Y2ScAu3O6 (C2/m)

This crystal was built from ScCuO2 (R-3m) by replacing 66.7% of the Sc by Y in an ordered pattern, then replacing Cu by Au.

How was it computed?
Our DFT code relaxed the cell in r2SCAN, with our DFT code's soft PAW datasets, plane waves to 500 eV, Gaussian smearing of 0.02 eV. That geometry also served for the hybrid HSE06 (our DFT code). A copy was also relaxed with PBEsol (our DFT code).

Computing times, on virtual CPUs of a shared AMD EPYC server
Method | k-points | One run
r2SCAN (our DFT code) | 5×5×4 | 65 s on 1 CPU
PBEsol (our DFT code) | 5×5×4 | 39 s on 1 CPU
r2SCAN+D3(BJ) (our DFT code) | 5×5×4 | 49 s on 2 CPUs
HSE06 (our DFT code) | 3×3×3 | 55 s on 1 CPU
DD-r2SCANH (VASP) | 3×3×3 | not given
One run is the wall time to compute the 12-atom cell from scratch, at fixed geometry with those k-points, plus any analysis of its bands, orbitals and charges, which differs between methods. One run of DD-r2SCANH (VASP) leaves out the run for its permittivity.

Where are the atoms?
data_Y2ScAu3O6
_symmetry_space_group_name_H-M 'C2/m'
_symmetry_Int_Tables_number 12
_cell_length_a 5.97
_cell_length_b 10.343
_cell_length_c 6.364
_cell_angle_alpha 90
_cell_angle_beta 108.27
_cell_angle_gamma 90
loop_
_atom_site_label
_atom_site_fract_x
_atom_site_fract_y
_atom_site_fract_z
O1 0.1027 0.3419 0.3351
O2 0.129 0 0.3349
Y1 0 0.1667 0.5
Sc1 0 0.5 0.5
Au1 0 0.3408 0
Au2 0 0 0

Y has 6 O at 2.27 to 2.28 Å; Sc has 6 O at 2.13 Å.

What does the calculation predict?
Property | Method and value
Band gap (eV) | r2SCAN gives 2.76, HSE06 gives 3.38, PBEsol gives 2.28
Formation energy (eV/atom) | r2SCAN gives −2.438, PBEsol gives −2.256
Volume per atom (Å³) | r2SCAN gives 15.55, PBEsol gives 15.25
Mean static permittivity | r2SCAN gives 12.2, PBEsol gives 13.5
Long-wavelength refractive index | r2SCAN gives 2.36, PBEsol gives 2.51

In r2SCAN the gap is direct; the valence edge is mainly Au d and Au s; the conduction edge is mainly Y d and Au p.

What is known of its stability?
At 0 K, r2SCAN finds it unstable, with imaginary vibration at the zone centre (down to 40i cm⁻¹).